Relaxed structures: Pb2SSe

In Pb2SSe, every Pb atom was replaced by Zn or Cd. Each began in the structure of Pb2SSe, and the atoms and the lattice relaxed within its symmetry.

Pb2SSe (P3m1), relaxed in r2SCAN (VASP):
{"group": "P3m1", "cell": {"a": 4.189, "c": 7.669}, "sites": [["Pb", "1c", "2/3", "1/3", 0.007], ["Pb", "1c", "2/3", "1/3", 0.5217], ["S", "1a", 0, 0, 0.8084], ["Se", "1b", "1/3", "2/3", 0.3044]]}

Pb2SSe (P3m1), relaxed in PBE (GPAW):
{"group": "P3m1", "cell": {"a": 4.216, "c": 7.695}, "sites": [["Pb", "1c", "2/3", "1/3", 0.0067], ["Pb", "1c", "2/3", "1/3", 0.5217], ["S", "1a", 0, 0, 0.8087], ["Se", "1b", "1/3", "2/3", 0.3044]]}

Pb2SSe (P3m1), relaxed in revPBE (SIESTA):
{"group": "P3m1", "cell": {"a": 4.283, "c": 7.65}, "sites": [["Pb", "1c", "2/3", "1/3", 0.0136], ["Pb", "1c", "2/3", "1/3", 0.5298], ["S", "1a", 0, 0, 0.8002], ["Se", "1b", "1/3", "2/3", 0.298]]}

Zn2SSe (P-6m2), unstable to distortion according to a learned potential, relaxed in r2SCAN (VASP):
{"group": "P-6m2", "cell": {"a": 3.685, "c": 6.01}, "sites": [["S", "1f", "2/3", "1/3", 0.5], ["Se", "1a", 0, 0, 0], ["Zn", "2h", "1/3", "2/3", 0.2587]]}

Zn2SSe (P-6m2), unstable to distortion according to a learned potential, relaxed in PBEsol (Quantum ESPRESSO):
{"group": "P-6m2", "cell": {"a": 3.653, "c": 5.954}, "sites": [["S", "1f", "2/3", "1/3", 0.5], ["Se", "1a", 0, 0, 0], ["Zn", "2h", "1/3", "2/3", 0.2595]]}

Zn2SSe (P-6m2), unstable to distortion according to a learned potential, relaxed in PBE (GPAW):
{"group": "P-6m2", "cell": {"a": 3.716, "c": 6.052}, "sites": [["S", "1f", "2/3", "1/3", 0.5], ["Se", "1a", 0, 0, 0], ["Zn", "2h", "1/3", "2/3", 0.2591]]}

Zn2SSe (P-6m2), unstable to distortion according to a learned potential, relaxed in revPBE (SIESTA):
{"group": "P-6m2", "cell": {"a": 3.758, "c": 6.027}, "sites": [["S", "1f", "2/3", "1/3", 0.5], ["Se", "1a", 0, 0, 0], ["Zn", "2h", "1/3", "2/3", 0.2595]]}

Cd2SSe (P-6m2), relaxed in PBE (GPAW):
{"group": "P-6m2", "cell": {"a": 3.964, "c": 6.585}, "sites": [["Cd", "2h", "1/3", "2/3", 0.2577], ["S", "1f", "2/3", "1/3", 0.5], ["Se", "1a", 0, 0, 0]]}

Cd2SSe (P-6m2), relaxed in revPBE (SIESTA):
{"group": "P-6m2", "cell": {"a": 4.002, "c": 6.597}, "sites": [["Cd", "2h", "1/3", "2/3", 0.2581], ["S", "1f", "2/3", "1/3", 0.5], ["Se", "1a", 0, 0, 0]]}
